TiWSi4 (P4/nmm)

This crystal was modelled from WSi2 (I4/mmm) by making a 2 + 2 superlattice of W and Ta (001) planes, then replacing Ta by Ti.

We optimised the atoms and lattice with plane-wave r2SCAN in VASP, keeping the symmetry. We then ran the hybrid HSE06 (VASP) on the result. For comparison we relaxed it with PBEsol (VASP) and the machine-learned potential MACE-MPA-0.

Computing times, on virtual CPUs of a shared Intel Xeon server
Method | k-points | One run
r2SCAN (VASP) | 9×9×2 | not given
r2SCAN (GPAW) | 9×9×2 | 1.9 min on 8 CPUs
PBEsol (VASP) | 9×9×2 | not given
v2-sregTM (VASP) | 9×9×2 | not given
HSE06 (VASP) | 10×10×2 | not given
MACE-MPA-0 | n/a | under 1 s on 1 CPU
PBEsol+DMFT (w2dynamics) | 12×12×2 | not given
One run is the wall time to compute the 12-atom cell from scratch, at fixed geometry with those k-points, plus any analysis of its bands, orbitals and charges, which differs between methods. HSE06 (VASP) takes its exact exchange from every second k-point along each axis. DMFT's k-points and times are for primitive cells, which can have fewer atoms, and one run covers its bands and all the iterations of its loop.

HSE06 tends to make a metal's bands too wide and its moments too large, so a GGA is often nearer to measurement. The density of states is a broadened average over interpolated bands, and can be 20% or more from the value at the Fermi level itself.

Property | Method and value
Formation energy (eV/atom) | r2SCAN gives −0.328, PBEsol gives −0.484, MACE-MPA-0 gives −0.384
Volume per atom (Å³) | r2SCAN gives 13.72, PBEsol gives 13.62, MACE-MPA-0 gives 13.63
Bulk modulus (GPa) | MACE-MPA-0 gives 188
Density of states within 0.4 eV of E_F (states/eV per atom) | r2SCAN gives 0.35, HSE06 gives 0.26, PBEsol gives 0.39

It has no band gap in r2SCAN, and the states at the Fermi level are mainly Ti d and Si p. It has none in HSE06 either. Dynamical mean-field theory (PBEsol+DMFT in w2dynamics; U = 3.7 eV and J = 0.57 eV on Ti d) describes the paramagnet at 600 K. Such results depend on U and J. The paramagnet is a Fermi liquid. It has a mass enhancement of 1.1 and no large unscreened d moment.

At 0 K, MACE-MPA-0 finds no imaginary vibration in a supercell of 48 atoms.

The crystal is tetragonal (P4/nmm). Its primitive cell in POSCAR format:
TiWSi4
1.0
3.197 0 0
0 3.197 0
0 0 16.1127
Si Ti W
8 2 2
Direct
0 0 0.1636
0 0 0.6666
0.5 0.5 0.4199
0.5 0.5 0.9101
0.5 0.5 0.0864
0.5 0.5 0.5834
0 0 0.3399
0 0 0.8301
0 0 0.9963
0.5 0.5 0.2537
0 0 0.5035
0.5 0.5 0.7465